Relaxed structures: MgCd4Se5

In MgCd4Se5, every Cd atom was replaced by Zn, Hg or Pb. Each began in the structure of MgCd4Se5, and the atoms and the lattice relaxed within its symmetry.

MgCd4Se5 (R3m), relaxed in B3LYP+SOC (our DFT code):
{"group": "R3m", "cell": {"a": 4.378, "c": 53.589}, "sites": [["Cd", "3a", 0, 0, 0.201], ["Cd", "3a", 0, 0, 0.3993], ["Cd", "3a", 0, 0, 0.602], ["Cd", "3a", 0, 0, 0.8001], ["Mg", "3a", 0, 0, 0.0001], ["Se", "3a", 0, 0, 0.0486], ["Se", "3a", 0, 0, 0.2513], ["Se", "3a", 0, 0, 0.4496], ["Se", "3a", 0, 0, 0.6524], ["Se", "3a", 0, 0, 0.8505]]}

MgZn4Se5 (R3m), relaxed in B3LYP+SOC (our DFT code):
{"group": "R3m", "cell": {"a": 4.117, "c": 50.508}, "sites": [["Mg", "3a", 0, 0, 0.9996], ["Se", "3a", 0, 0, 0.1495], ["Se", "3a", 0, 0, 0.3511], ["Se", "3a", 0, 0, 0.5486], ["Se", "3a", 0, 0, 0.7503], ["Se", "3a", 0, 0, 0.9481], ["Zn", "3a", 0, 0, 0.1991], ["Zn", "3a", 0, 0, 0.4007], ["Zn", "3a", 0, 0, 0.5982], ["Zn", "3a", 0, 0, 0.7999]]}

MgZn4Se5 (R3m), relaxed in rev-vdW-DF2 (CP2K):
{"group": "R3m", "cell": {"a": 4.089, "c": 50.123}, "sites": [["Mg", "3a", 0, 0, 0.0008], ["Se", "3a", 0, 0, 0.0527], ["Se", "3a", 0, 0, 0.2493], ["Se", "3a", 0, 0, 0.4517], ["Se", "3a", 0, 0, 0.6483], ["Se", "3a", 0, 0, 0.8504], ["Zn", "3a", 0, 0, 0.1997], ["Zn", "3a", 0, 0, 0.4023], ["Zn", "3a", 0, 0, 0.5988], ["Zn", "3a", 0, 0, 0.8009]]}

MgHg4Se5 (R3m), relaxed in PBEsol (our DFT code):
{"group": "R3m", "cell": {"a": 4.32, "c": 52.523}, "sites": [["Hg", "3a", 0, 0, 0.2009], ["Hg", "3a", 0, 0, 0.3991], ["Hg", "3a", 0, 0, 0.6021], ["Hg", "3a", 0, 0, 0.7999], ["Mg", "3a", 0, 0, 0.9998], ["Se", "3a", 0, 0, 0.0489], ["Se", "3a", 0, 0, 0.2514], ["Se", "3a", 0, 0, 0.4496], ["Se", "3a", 0, 0, 0.6528], ["Se", "3a", 0, 0, 0.8505]]}

MgHg4Se5 (R3m), relaxed in B3LYP+SOC (our DFT code):
{"group": "R3m", "cell": {"a": 4.407, "c": 53.813}, "sites": [["Hg", "3a", 0, 0, 0.201], ["Hg", "3a", 0, 0, 0.3989], ["Hg", "3a", 0, 0, 0.6024], ["Hg", "3a", 0, 0, 0.7999], ["Mg", "3a", 0, 0, 0.9998], ["Se", "3a", 0, 0, 0.0484], ["Se", "3a", 0, 0, 0.2516], ["Se", "3a", 0, 0, 0.4494], ["Se", "3a", 0, 0, 0.6531], ["Se", "3a", 0, 0, 0.8505]]}

MgPb4Se5 (R3m), unstable to distortion according to a learned potential, relaxed in PBEsol (our DFT code):
{"group": "R3m", "cell": {"a": 4.247, "c": 66.338}, "sites": [["Mg", "3a", 0, 0, 0.0011], ["Pb", "3a", 0, 0, 0.2042], ["Pb", "3a", 0, 0, 0.3965], ["Pb", "3a", 0, 0, 0.6079], ["Pb", "3a", 0, 0, 0.8005], ["Se", "3a", 0, 0, 0.0415], ["Se", "3a", 0, 0, 0.2523], ["Se", "3a", 0, 0, 0.445], ["Se", "3a", 0, 0, 0.6573], ["Se", "3a", 0, 0, 0.8487]]}

MgPb4Se5 (R3m), unstable to distortion according to a learned potential, relaxed in B3LYP+SOC (our DFT code):
{"group": "R3m", "cell": {"a": 4.333, "c": 70.363}, "sites": [["Mg", "3a", 0, 0, 0.0011], ["Pb", "3a", 0, 0, 0.2034], ["Pb", "3a", 0, 0, 0.3947], ["Pb", "3a", 0, 0, 0.6077], ["Pb", "3a", 0, 0, 0.7992], ["Se", "3a", 0, 0, 0.0411], ["Se", "3a", 0, 0, 0.2537], ["Se", "3a", 0, 0, 0.4452], ["Se", "3a", 0, 0, 0.6594], ["Se", "3a", 0, 0, 0.8495]]}

MgHg4Se5 (R3m), held on the lattice of MgCd4Se5, relaxed in r2SCAN (our DFT code):
{"group": "R3m", "cell": {"a": 4.312, "c": 52.767}, "sites": [["Hg", "3a", 0, 0, 0.2011], ["Hg", "3a", 0, 0, 0.399], ["Hg", "3a", 0, 0, 0.6024], ["Hg", "3a", 0, 0, 0.8], ["Mg", "3a", 0, 0, 0.9997], ["Se", "3a", 0, 0, 0.0484], ["Se", "3a", 0, 0, 0.2515], ["Se", "3a", 0, 0, 0.4493], ["Se", "3a", 0, 0, 0.6531], ["Se", "3a", 0, 0, 0.8504]]}

MgHg4Se5 (R3m), held on the lattice of MgCd4Se5, relaxed in PBEsol (our DFT code):
{"group": "R3m", "cell": {"a": 4.284, "c": 52.334}, "sites": [["Hg", "3a", 0, 0, 0.201], ["Hg", "3a", 0, 0, 0.3991], ["Hg", "3a", 0, 0, 0.6023], ["Hg", "3a", 0, 0, 0.8], ["Mg", "3a", 0, 0, 0.9997], ["Se", "3a", 0, 0, 0.0487], ["Se", "3a", 0, 0, 0.2514], ["Se", "3a", 0, 0, 0.4495], ["Se", "3a", 0, 0, 0.6528], ["Se", "3a", 0, 0, 0.8504]]}

MgHg4Se5 (R3m), held on the lattice of MgCd4Se5, relaxed in B3LYP+SOC (our DFT code):
{"group": "R3m", "cell": {"a": 4.377, "c": 53.58}, "sites": [["Hg", "3a", 0, 0, 0.2001], ["Hg", "3a", 0, 0, 0.3975], ["Hg", "3a", 0, 0, 0.6011], ["Hg", "3a", 0, 0, 0.7989], ["Mg", "3a", 0, 0, 0.0002], ["Se", "3a", 0, 0, 0.1496], ["Se", "3a", 0, 0, 0.3469], ["Se", "3a", 0, 0, 0.5507], ["Se", "3a", 0, 0, 0.7484], ["Se", "3a", 0, 0, 0.9517]]}
